Relaxed structures: CdSnO2

In CdSnO2, every Cd atom was replaced by Cu or Zn. Each began in the structure of CdSnO2, and the atoms and the lattice relaxed within its symmetry.

CuSnO2 (P4mm), held on the lattice of CdSnO2, relaxed in PBE+D3(BJ) (VASP):
{"group": "P4mm", "cell": {"a": 3.967, "c": 4.327}, "sites": [["Cu", "1b", 0.5, 0.5, 0.8849], ["O", "2c", 0, 0.5, 0.9514], ["Sn", "1a", 0, 0, 0.2123]]}
